Relaxed structures: ZnO

Films of ZnO with (10-10) faces were cut to different thicknesses. Each has the bulk's composition, and bare surfaces. The in-plane lattice was held at the bulk's, and all atoms relaxed.

The (10-10) surface of ZnO (P63mc), 5.6 Å film, relaxed in r2SCAN (VASP):
8
Lattice="3.2384 0 0 0 5.2313 0 0 0 16.7378" pbc="T T F"
O 1.619 3.304 6.468
Zn 1.619 5.094 6.958
Zn 0 2.618 7.166
O 0 0.699 7.512
O 0 3.314 9.226
Zn 0 0.002 9.572
Zn 1.619 2.478 9.78
O 1.619 0.689 10.27

The (10-10) surface of ZnO (P63mc), 5.6 Å film, relaxed in LDA (SIESTA):
8
Lattice="3.2067 0 0 0 5.1527 0 0 0 16.7378" pbc="T T F"
O 1.603 3.245 6.445
Zn 1.603 5.012 6.975
Zn 0 2.594 7.194
O 0 0.688 7.554
O 0 3.264 9.184
Zn 0 0.018 9.544
Zn 1.603 2.436 9.763
O 1.603 0.668 10.293

The (10-10) surface of ZnO (P63mc), 8.4 Å film, relaxed in r2SCAN (VASP):
12
Lattice="3.2384 0 0 0 5.2313 0 0 0 19.5412" pbc="T T F"
O 1.619 3.258 6.496
Zn 1.619 5.074 6.852
Zn 0 2.635 7.296
O 0 0.667 7.468
O 0 3.292 9.263
Zn 0 0.03 9.409
Zn 1.619 2.646 10.132
O 1.619 0.677 10.279
O 1.619 3.283 12.074
Zn 1.619 0.019 12.245
Zn 0 2.459 12.69
O 0 0.642 13.045

The (10-10) surface of ZnO (P63mc), 8.4 Å film, relaxed in LDA (SIESTA):
12
Lattice="3.2067 0 0 0 5.1527 0 0 0 19.5412" pbc="T T F"
O 1.603 3.194 6.491
Zn 1.603 4.989 6.897
Zn 0 2.601 7.322
O 0 0.658 7.514
O 0 3.248 9.248
Zn 0 0.042 9.422
Zn 1.603 2.619 10.119
O 1.603 0.671 10.293
O 1.603 3.234 12.027
Zn 1.603 0.025 12.219
Zn 0 2.413 12.645
O 0 0.618 13.05

The (10-10) surface of ZnO (P63mc), 11.2 Å film, relaxed in r2SCAN (VASP):
16
Lattice="3.2384 0 0 0 5.2313 0 0 0 22.3445" pbc="T T F"
O 1.619 3.249 6.486
Zn 1.619 5.068 6.827
Zn 0 2.632 7.298
O 0 0.659 7.451
O 0 3.27 9.262
Zn 0 0.006 9.376
Zn 1.619 2.651 10.181
O 1.619 0.663 10.266
O 1.619 3.279 12.079
Zn 1.619 0.035 12.164
Zn 0 2.621 12.969
O 0 0.654 13.082
O 0 3.274 14.894
Zn 0 0.017 15.047
Zn 1.619 2.453 15.518
O 1.619 0.634 15.858

The (10-10) surface of ZnO (P63mc), 11.2 Å film, relaxed in LDA (SIESTA):
16
Lattice="3.2067 0 0 0 5.1527 0 0 0 22.3445" pbc="T T F"
O 1.603 3.176 6.514
Zn 1.603 4.978 6.887
Zn 0 2.594 7.36
O 0 0.644 7.511
O 0 3.227 9.281
Zn 0 0.021 9.405
Zn 1.603 2.623 10.192
O 1.603 0.662 10.284
O 1.603 3.239 12.06
Zn 1.603 0.046 12.153
Zn 0 2.597 12.939
O 0 0.65 13.063
O 0 3.22 14.834
Zn 0 0.018 14.985
Zn 1.603 2.401 15.457
O 1.603 0.6 15.83
